Crystal record: CaZn5Te6 (P-31m)

CaZn5Te6 was built from MgTe (P63/mmc) by replacing Mg by Ca, then replacing 83.3% of the Ca by Zn in an ordered pattern.

The geometry is from r2SCAN (our DFT code, 500 eV cutoff) under symmetry constraints. Values from PBEsol (VASP), r2SCAN+SOC (our DFT code) and the machine-learned potential PET-OMat-S follow a separate relaxation.

Computing times, on virtual CPUs of a shared AMD EPYC server
Method | k-points | One run
r2SCAN (our DFT code) | 4×5×5 | 67 s on 1 CPU
r2SCAN (VASP) | 4×5×5 | not given
PBEsol (VASP) | 4×5×5 | not given
TM (VASP) | 4×5×5 | not given
r2SCAN+SOC (our DFT code) | 4×5×5 | 2.3 min on 2 CPUs
HSE06 (our DFT code) | 4×5×5 | 67 s on 6 CPUs
HSE12 (our DFT code) | 4×5×5 | 59 s on 6 CPUs
PET-OMat-S | n/a | under 1 s on 1 CPU
One run is the wall time to compute the 12-atom cell from scratch, at fixed geometry with those k-points, plus any analysis of its bands, orbitals and charges, which differs between methods.

A machine-learned potential finds that this structure, once disturbed, distorts and gains at least 156 meV per atom. The density of states is a broadened average over interpolated bands, and can be 20% or more from the value at the Fermi level itself.

The crystal is trigonal (P-31m). Its primitive cell in fractional coordinates:
a, b, c = 6.828, 7.155, 7.155 Å; α, β, γ = 120°, 90°, 90°
Zn 0 0 0
Zn 0 0.3333 0.6667
Zn 0 0.6667 0.3333
Zn 0.5 0 0
Zn 0.5 0.3333 0.6667
Ca 0.5 0.6667 0.3333
Te 0.2387 0.3188 0.9855
Te 0.2387 0.6667 0.6812
Te 0.2387 0.0145 0.3333
Te 0.7613 0.0145 0.6812
Te 0.7613 0.3188 0.3333
Te 0.7613 0.6667 0.9855

At 0 K, local-orbital AM05 in the program SIESTA finds no imaginary vibration at the zone centre, though the hybrid HSE06 in our DFT code finds it unstable, with imaginary vibration at the zone centre (down to 50i cm⁻¹).

Property | r2SCAN | PBEsol | r2SCAN+SOC | PET-OMat-S
Formation energy (eV/atom) | −0.446 | −0.342 | −0.443 | −0.361
Volume per atom (Å³) | 25.22 | 24.34 | 25.26 | 25.80
Density of states within 0.4 eV of E_F (states/eV per atom) | 0.33 | 0.34 | 0.28 | n/a

It has no band gap in r2SCAN, and the states at the Fermi level are mainly Te p. It has none in HSE06 or HSE12 either.